Hexagonal PbGe2C from first principles

This crystal was modelled from SnGe2C (P-6m2; itself made from Ge by substitution) by replacing Sn by Pb.

The geometry is from PBE (our DFT code, 420 eV cutoff) under symmetry constraints. Values from the machine-learned potential PET-OMAD-S, r2SCAN (VASP) and AM05 (VASP) follow a separate relaxation.

Computing times, on virtual CPUs of a shared Intel Xeon (Granite Rapids) server
Method | k-points | One run
PBE (our DFT code) | 12×12×3 | 2 min on 1 CPU
AM05 (VASP) | 12×12×3 | not given
r2SCAN (VASP) | 12×12×3 | not given
PET-OMAD-S | n/a | under 1 s on 1 CPU
One run is the wall time to compute the 8-atom cell from scratch, at fixed geometry with those k-points, plus any analysis of its bands, orbitals and charges, which differs between methods.

The density of states is a broadened average over interpolated bands, and can be 20% or more from the value at the Fermi level itself. The formation energy's elemental references include diamond-cubic C.

Property | Method and value
Formation energy (eV/atom) | PBE gives 0.655, PET-OMAD-S gives 0.664, r2SCAN gives 0.632, AM05 gives 0.679
Volume per atom (Å³) | PBE gives 21.72, PET-OMAD-S gives 20.64, r2SCAN gives 21.08, AM05 gives 20.75
Bulk modulus (GPa) | PET-OMAD-S gives 68
Density of states at E_F (states/eV per atom) | PBE gives 0.14, r2SCAN gives 0.09, AM05 gives 0.11
Shear modulus (GPa) | PET-OMAD-S gives 38
Highest phonon at Γ (cm⁻¹) | PBE gives 579, PET-OMAD-S gives 616

It has no band gap in PBE, and the states at the Fermi level are mainly Ge p and C p.

At 0 K, PBE finds no imaginary vibration at the zone centre. In PBE it is unstable against its elements.

The crystal is hexagonal, P-6m2 (No. 187), with a = 3.929 Å, c = 13.001 Å. Its sites are C 2g (0, 0, 0.3194); Ge 2g (0, 0, 0.1672), 2h (1/3, 2/3, 0.0952); Pb 2i (2/3, 1/3, 0.3805).